Crystal record: Pt2AuZn (Pmmm)

Pt2AuZn was modelled from Pt2CuZn (I4/mmm) by relaxing it anew from a structure of space group Pmmm, then replacing Cu by Au.

Method
We optimised the atoms and lattice with plane-wave PBEsol in VASP, keeping the symmetry. We then ran the hybrid HSE06 (VASP) on the result. For comparison we relaxed it with the machine-learned potential MACE-MPA-0 and r2SCAN (GPAW).

Computing times, on virtual CPUs of a shared Intel Xeon server
Method | k-points | One run
PBEsol (VASP) | 14×11×7 | not given
r2SCAN (GPAW) | 14×11×7 | 3.4 min on 6 CPUs
SCAN+rVV10 (VASP) | 14×11×7 | not given
HSE06 (VASP) | 12×10×6 | not given
RPA@r2SCAN (VASP) | n/a | not given
MACE-MPA-0 | n/a | under 1 s on 1 CPU
One run is the wall time to compute the 4-atom cell from scratch, at fixed geometry with those k-points, plus any analysis of its bands, orbitals and charges, which differs between methods. HSE06 (VASP) takes its exact exchange from every second k-point along each axis. The RPA's time for a cell covers about twenty starts of its program, on the primitive cell and several k-meshes, which count as one run.

HSE06 tends to make a metal's bands too wide and its moments too large, so a GGA is often nearer to measurement. The density of states is a broadened average over interpolated bands, and can be 20% or more from the value at the Fermi level itself.

Structure
data_Pt2AuZn
_symmetry_space_group_name_H-M 'Pmmm'
_symmetry_Int_Tables_number 47
_cell_length_a 2.827
_cell_length_b 3.676
_cell_length_c 5.809
_cell_angle_alpha 90
_cell_angle_beta 90
_cell_angle_gamma 90
loop_
_atom_site_label
_atom_site_fract_x
_atom_site_fract_y
_atom_site_fract_z
Au1 0.5 0.5 0
Zn1 0.5 0.5 0.5
Pt1 0 0 0.266

Properties
Formation energy (eV/atom): PBEsol gives −0.232, MACE-MPA-0 gives −0.246, r2SCAN gives −0.267
Volume per atom (Å³): PBEsol gives 15.09, MACE-MPA-0 gives 15.80, r2SCAN gives 15.54
Bulk modulus (GPa): PBEsol gives 213, MACE-MPA-0 gives 169, r2SCAN gives 192
Density of states at E_F (states/eV per atom): PBEsol gives 0.42, HSE06 gives 0.28, r2SCAN gives 0.38
Shear modulus (GPa): PBEsol gives 48, MACE-MPA-0 gives 40, r2SCAN gives 37
Debye temperature from elasticity (K): PBEsol gives 222, MACE-MPA-0 gives 206, r2SCAN gives 197
Highest phonon at Γ (cm⁻¹): PBEsol gives 197, MACE-MPA-0 gives 159

It has no band gap in PBEsol, and the states at the Fermi level are mainly Pt d. It has none in HSE06 either.

Stability
At 0 K, PBEsol finds no imaginary vibration at the zone centre. The RPA's numerical error is about 5 meV per atom in a crystal with a clear gap and 15 in one without, or at times three times that, so it doesn't resolve smaller differences. In RPA@r2SCAN (VASP), at the PBEsol geometry and so with some strain energy, this crystal's formation energy from the elements is −0.270 eV/atom.